Relaxed structures: NbPd2Al

In NbPd2Al, one Al atom in 8 was replaced by Si, Ge or Hg. All runs used one cell of 32 atoms, in which the atoms and the lattice relaxed.

NbPd2Al (P4/mmm), relaxed in r2SCAN:
{"group": "P4/mmm", "cell": {"a": 2.877, "c": 7.294}, "sites": [["Al", "1d", 0.5, 0.5, 0.5], ["Nb", "1c", 0.5, 0.5, 0], ["Pd", "2g", 0, 0, 0.2811]]}

NbPd2Al (P4/mmm), relaxed in PBEsol:
{"group": "P4/mmm", "cell": {"a": 2.858, "c": 7.273}, "sites": [["Al", "1d", 0.5, 0.5, 0.5], ["Nb", "1c", 0.5, 0.5, 0], ["Pd", "2g", 0, 0, 0.2792]]}

NbPd2Al (P4/mmm), relaxed in r2SCAN+SOC:
{"group": "P4/mmm", "cell": {"a": 2.878, "c": 7.291}, "sites": [["Al", "1d", 0.5, 0.5, 0.5], ["Nb", "1c", 0.5, 0.5, 0], ["Pd", "2g", 0, 0, 0.281]]}

NbPd2Al (P4/mmm), relaxed in HSE06:
{"group": "P4/mmm", "cell": {"a": 2.88, "c": 7.241}, "sites": [["Al", "1d", 0.5, 0.5, 0.5], ["Nb", "1c", 0.5, 0.5, 0], ["Pd", "2g", 0, 0, 0.2812]]}

NbPd2Al (P4/mmm), relaxed in HSE12s:
{"group": "P4/mmm", "cell": {"a": 2.876, "c": 7.234}, "sites": [["Al", "1d", 0.5, 0.5, 0.5], ["Nb", "1c", 0.5, 0.5, 0], ["Pd", "2g", 0, 0, 0.2819]]}

Si substituting for Al in NbPd2Al (P4/mmm), 1 in 8, relaxed in r2SCAN:
{"group": "I4/mmm", "cell": {"a": 8.13, "c": 14.58}, "sites": [["Al", "2b", 0, 0, 0.5], ["Al", "4c", 0, 0.5, 0], ["Al", "8h", 0.2486, 0.2486, 0.5], ["Nb", "4d", 0, 0.5, 0.25], ["Nb", "4e", 0, 0, 0.2506], ["Nb", "8f", 0.25, 0.25, 0.25], ["Pd", "16n", 0, 0.2468, 0.1072], ["Pd", "16n", 0, 0.2506, 0.3906], ["Si", "2a", 0, 0, 0]]}

Si substituting for Al in NbPd2Al (P4/mmm), 1 in 8, relaxed in PBEsol:
{"group": "I4/mmm", "cell": {"a": 8.084, "c": 14.506}, "sites": [["Al", "2b", 0, 0, 0.5], ["Al", "4c", 0, 0.5, 0], ["Al", "8h", 0.2485, 0.2485, 0.5], ["Nb", "4d", 0, 0.5, 0.25], ["Nb", "4e", 0, 0, 0.2504], ["Nb", "8f", 0.25, 0.25, 0.25], ["Pd", "16n", 0, 0.2469, 0.1082], ["Pd", "16n", 0, 0.2505, 0.3896], ["Si", "2a", 0, 0, 0]]}

Si substituting for Al in NbPd2Al (P4/mmm), 1 in 8, relaxed in HSE06:
{"group": "I4/mmm", "cell": {"a": 8.121, "c": 14.521}, "sites": [["Al", "2b", 0, 0, 0.5], ["Al", "4c", 0, 0.5, 0], ["Al", "8h", 0.2487, 0.2487, 0.5], ["Nb", "4d", 0, 0.5, 0.25], ["Nb", "4e", 0, 0, 0.2504], ["Nb", "8f", 0.25, 0.25, 0.25], ["Pd", "16n", 0, 0.2467, 0.107], ["Pd", "16n", 0, 0.2505, 0.3909], ["Si", "2a", 0, 0, 0]]}

Si substituting for Al in NbPd2Al (P4/mmm), 1 in 8, relaxed in HSE12s:
{"group": "I4/mmm", "cell": {"a": 8.12, "c": 14.474}, "sites": [["Al", "2b", 0, 0, 0.5], ["Al", "4c", 0, 0.5, 0], ["Al", "8h", 0.2489, 0.2489, 0.5], ["Nb", "4d", 0, 0.5, 0.25], ["Nb", "4e", 0, 0, 0.2504], ["Nb", "8f", 0.25, 0.25, 0.25], ["Pd", "16n", 0, 0.2467, 0.1069], ["Pd", "16n", 0, 0.2505, 0.3911], ["Si", "2a", 0, 0, 0]]}

Ge substituting for Al in NbPd2Al (P4/mmm), 1 in 8, relaxed in r2SCAN:
{"group": "I4/mmm", "cell": {"a": 8.144, "c": 14.611}, "sites": [["Al", "2b", 0, 0, 0.5], ["Al", "4c", 0, 0.5, 0], ["Al", "8h", 0.2484, 0.2484, 0.5], ["Ge", "2a", 0, 0, 0], ["Nb", "4d", 0, 0.5, 0.25], ["Nb", "4e", 0, 0, 0.2509], ["Nb", "8f", 0.25, 0.25, 0.25], ["Pd", "16n", 0, 0.2499, 0.3908], ["Pd", "16n", 0, 0.2501, 0.1096]]}

Ge substituting for Al in NbPd2Al (P4/mmm), 1 in 8, relaxed in PBEsol:
{"group": "I4/mmm", "cell": {"a": 8.097, "c": 14.541}, "sites": [["Al", "2b", 0, 0, 0.5], ["Al", "4c", 0, 0.5, 0], ["Al", "8h", 0.2485, 0.2485, 0.5], ["Ge", "2a", 0, 0, 0], ["Nb", "4d", 0, 0.5, 0.25], ["Nb", "4e", 0, 0, 0.2507], ["Nb", "8f", 0.25, 0.25, 0.25], ["Pd", "16n", 0, 0.25, 0.3898], ["Pd", "16n", 0, 0.25, 0.1106]]}

Ge substituting for Al in NbPd2Al (P4/mmm), 1 in 8, relaxed in HSE06:
{"group": "I4/mmm", "cell": {"a": 8.141, "c": 14.531}, "sites": [["Al", "2b", 0, 0, 0.5], ["Al", "4c", 0, 0.5, 0], ["Al", "8h", 0.2486, 0.2486, 0.5], ["Ge", "2a", 0, 0, 0], ["Nb", "4d", 0, 0.5, 0.25], ["Nb", "4e", 0, 0, 0.2507], ["Nb", "8f", 0.25, 0.25, 0.25], ["Pd", "16n", 0, 0.2499, 0.391], ["Pd", "16n", 0, 0.25, 0.1093]]}

Ge substituting for Al in NbPd2Al (P4/mmm), 1 in 8, relaxed in HSE12s:
{"group": "I4/mmm", "cell": {"a": 8.137, "c": 14.492}, "sites": [["Al", "2b", 0, 0, 0.5], ["Al", "4c", 0, 0.5, 0], ["Al", "8h", 0.2487, 0.2487, 0.5], ["Ge", "2a", 0, 0, 0], ["Nb", "4d", 0, 0.5, 0.25], ["Nb", "4e", 0, 0, 0.2507], ["Nb", "8f", 0.25, 0.25, 0.25], ["Pd", "16n", 0, 0.2498, 0.3913], ["Pd", "16n", 0, 0.25, 0.1092]]}

Hg substituting for Al in NbPd2Al (P4/mmm), 1 in 8, relaxed in r2SCAN:
{"group": "I4/mmm", "cell": {"a": 8.149, "c": 14.782}, "sites": [["Al", "2b", 0, 0, 0.5], ["Al", "4c", 0, 0.5, 0], ["Al", "8h", 0.249, 0.249, 0], ["Hg", "2a", 0, 0, 0], ["Nb", "4d", 0, 0.5, 0.25], ["Nb", "4e", 0, 0, 0.2514], ["Nb", "8f", 0.25, 0.25, 0.25], ["Pd", "16n", 0, 0.2484, 0.3913], ["Pd", "16n", 0, 0.2583, 0.1166]]}

Hg substituting for Al in NbPd2Al (P4/mmm), 1 in 8, relaxed in PBEsol:
{"group": "I4/mmm", "cell": {"a": 8.084, "c": 14.764}, "sites": [["Al", "2b", 0, 0, 0.5], ["Al", "4c", 0, 0.5, 0], ["Al", "8h", 0.2482, 0.2482, 0], ["Hg", "2a", 0, 0, 0], ["Nb", "4d", 0, 0.5, 0.25], ["Nb", "4e", 0, 0, 0.2514], ["Nb", "8f", 0.25, 0.25, 0.25], ["Pd", "16n", 0, 0.2487, 0.3906], ["Pd", "16n", 0, 0.2574, 0.1176]]}

Hg substituting for Al in NbPd2Al (P4/mmm), 1 in 8, relaxed in r2SCAN+SOC:
{"group": "I4/mmm", "cell": {"a": 8.152, "c": 14.761}, "sites": [["Al", "2b", 0, 0, 0.5], ["Al", "4c", 0, 0.5, 0], ["Al", "8h", 0.2487, 0.2487, 0], ["Hg", "2a", 0, 0, 0], ["Nb", "4d", 0, 0.5, 0.25], ["Nb", "4e", 0, 0, 0.2516], ["Nb", "8f", 0.25, 0.25, 0.25], ["Pd", "16n", 0, 0.2485, 0.3914], ["Pd", "16n", 0, 0.258, 0.1168]]}

Hg substituting for Al in NbPd2Al (P4/mmm), 1 in 8, relaxed in HSE06:
{"group": "I4/mmm", "cell": {"a": 8.147, "c": 14.702}, "sites": [["Al", "2b", 0, 0, 0.5], ["Al", "4c", 0, 0.5, 0], ["Al", "8h", 0.2487, 0.2487, 0], ["Hg", "2a", 0, 0, 0], ["Nb", "4d", 0, 0.5, 0.25], ["Nb", "4e", 0, 0, 0.2514], ["Nb", "8f", 0.25, 0.25, 0.25], ["Pd", "16n", 0, 0.2483, 0.3915], ["Pd", "16n", 0, 0.2587, 0.1165]]}

Hg substituting for Al in NbPd2Al (P4/mmm), 1 in 8, relaxed in HSE12s:
{"group": "I4/mmm", "cell": {"a": 8.142, "c": 14.669}, "sites": [["Al", "2b", 0, 0, 0.5], ["Al", "4c", 0, 0.5, 0], ["Al", "8h", 0.2488, 0.2488, 0], ["Hg", "2a", 0, 0, 0], ["Nb", "4d", 0, 0.5, 0.25], ["Nb", "4e", 0, 0, 0.2512], ["Nb", "8f", 0.25, 0.25, 0.25], ["Pd", "16n", 0, 0.2481, 0.3918], ["Pd", "16n", 0, 0.2591, 0.1161]]}
